Relaxed structures: Tl6WO12

Shear strain was applied to Tl6WO12 between [11-20] and [0001]. The strain is the decrease of the right angle between them, in hundredths of a radian. Indices refer to the conventional cell of the ordered crystal (R-3). Only the atoms relaxed in the strained cells.

Tl6WO12 (R-3), relaxed in r2SCAN (VASP):
{"group": "R-3", "cell": {"a": 9.783, "c": 9.416}, "sites": [["O", "18f", 0.0199, 0.2225, 0.397], ["O", "18f", 0.0251, 0.1754, 0.8859], ["Tl", "18f", 0.0415, 0.2554, 0.6516], ["W", "3a", 0, 0, 0]]}

Tl6WO12 (R-3), +2.25% shear strain between [11-20] and [0001], relaxed in r2SCAN (VASP):
{"group": "P-1", "cell": {"a": 6.408, "b": 6.462, "c": 6.515, "alpha": 97.85, "beta": 98.4, "gamma": 98.95}, "sites": [["O", "2i", 0.038, 0.7111, 0.9128], ["O", "2i", 0.0877, 0.9643, 0.288], ["O", "2i", 0.1743, 0.416, 0.599], ["O", "2i", 0.2915, 0.0916, 0.9651], ["O", "2i", 0.399, 0.8261, 0.5833], ["O", "2i", 0.4181, 0.5989, 0.1753], ["Tl", "2i", 0.135, 0.6037, 0.3064], ["Tl", "2i", 0.3054, 0.1333, 0.6034], ["Tl", "2i", 0.3956, 0.6912, 0.865], ["W", "1a", 0, 0, 0]]}

Tl6WO12 (R-3), +2.25% shear strain between [11-20] and [0001], relaxed in PBEsol (VASP):
{"group": "P-1", "cell": {"a": 6.399, "b": 6.452, "c": 6.505, "alpha": 97.94, "beta": 98.49, "gamma": 99.04}, "sites": [["O", "2i", 0.0381, 0.7107, 0.9119], ["O", "2i", 0.0875, 0.9639, 0.2886], ["O", "2i", 0.1748, 0.4174, 0.5988], ["O", "2i", 0.292, 0.0924, 0.9659], ["O", "2i", 0.3992, 0.8257, 0.582], ["O", "2i", 0.4196, 0.5992, 0.1758], ["Tl", "2i", 0.1355, 0.6047, 0.3072], ["Tl", "2i", 0.3057, 0.1335, 0.6043], ["Tl", "2i", 0.3945, 0.6902, 0.8643], ["W", "1a", 0, 0, 0]]}

Tl6WO12 (R-3), +4.5% shear strain between [11-20] and [0001], relaxed in r2SCAN (VASP):
{"group": "P-1", "cell": {"a": 6.355, "b": 6.462, "c": 6.569, "alpha": 97.31, "beta": 98.4, "gamma": 99.5}, "sites": [["O", "2i", 0.0394, 0.7115, 0.9146], ["O", "2i", 0.086, 0.9647, 0.2868], ["O", "2i", 0.1741, 0.4153, 0.5982], ["O", "2i", 0.2937, 0.0939, 0.9669], ["O", "2i", 0.3976, 0.8267, 0.5836], ["O", "2i", 0.4193, 0.5982, 0.1761], ["Tl", "2i", 0.1357, 0.6038, 0.3061], ["Tl", "2i", 0.3038, 0.1322, 0.603], ["Tl", "2i", 0.3948, 0.6893, 0.8642], ["W", "1a", 0, 0, 0]]}

Tl6WO12 (R-3), +4.5% shear strain between [11-20] and [0001], relaxed in PBEsol (VASP):
{"group": "P-1", "cell": {"a": 6.346, "b": 6.452, "c": 6.559, "alpha": 97.4, "beta": 98.49, "gamma": 99.59}, "sites": [["O", "2i", 0.0389, 0.7111, 0.9133], ["O", "2i", 0.0849, 0.9637, 0.2875], ["O", "2i", 0.1748, 0.4168, 0.5979], ["O", "2i", 0.2943, 0.0943, 0.9686], ["O", "2i", 0.3981, 0.8264, 0.5823], ["O", "2i", 0.421, 0.5991, 0.1764], ["Tl", "2i", 0.1364, 0.6049, 0.307], ["Tl", "2i", 0.3037, 0.1321, 0.6039], ["Tl", "2i", 0.3935, 0.6881, 0.8635], ["W", "1a", 0, 0, 0]]}

Tl6WO12 (R-3), +6.75% shear strain between [11-20] and [0001], relaxed in r2SCAN (VASP):
{"group": "P-1", "cell": {"a": 6.302, "b": 6.463, "c": 6.623, "alpha": 96.77, "beta": 98.42, "gamma": 100.07}, "sites": [["O", "2i", 0.0401, 0.7118, 0.9163], ["O", "2i", 0.0839, 0.9648, 0.2857], ["O", "2i", 0.174, 0.4146, 0.5972], ["O", "2i", 0.2961, 0.0956, 0.969], ["O", "2i", 0.3963, 0.8274, 0.5839], ["O", "2i", 0.4206, 0.5977, 0.1767], ["Tl", "2i", 0.1364, 0.6041, 0.306], ["Tl", "2i", 0.3021, 0.1311, 0.6026], ["Tl", "2i", 0.3937, 0.6873, 0.8635], ["W", "1a", 0, 0, 0]]}

Tl6WO12 (R-3), +6.75% shear strain between [11-20] and [0001], relaxed in PBEsol (VASP):
{"group": "P-1", "cell": {"a": 6.293, "b": 6.453, "c": 6.613, "alpha": 96.86, "beta": 98.51, "gamma": 100.16}, "sites": [["O", "2i", 0.0392, 0.7114, 0.9146], ["O", "2i", 0.0817, 0.9631, 0.2866], ["O", "2i", 0.1749, 0.4164, 0.5968], ["O", "2i", 0.2969, 0.0955, 0.9718], ["O", "2i", 0.397, 0.8271, 0.5826], ["O", "2i", 0.4224, 0.5993, 0.1767], ["Tl", "2i", 0.1373, 0.6053, 0.307], ["Tl", "2i", 0.3014, 0.1308, 0.6034], ["Tl", "2i", 0.3924, 0.686, 0.8625], ["W", "1a", 0, 0, 0]]}
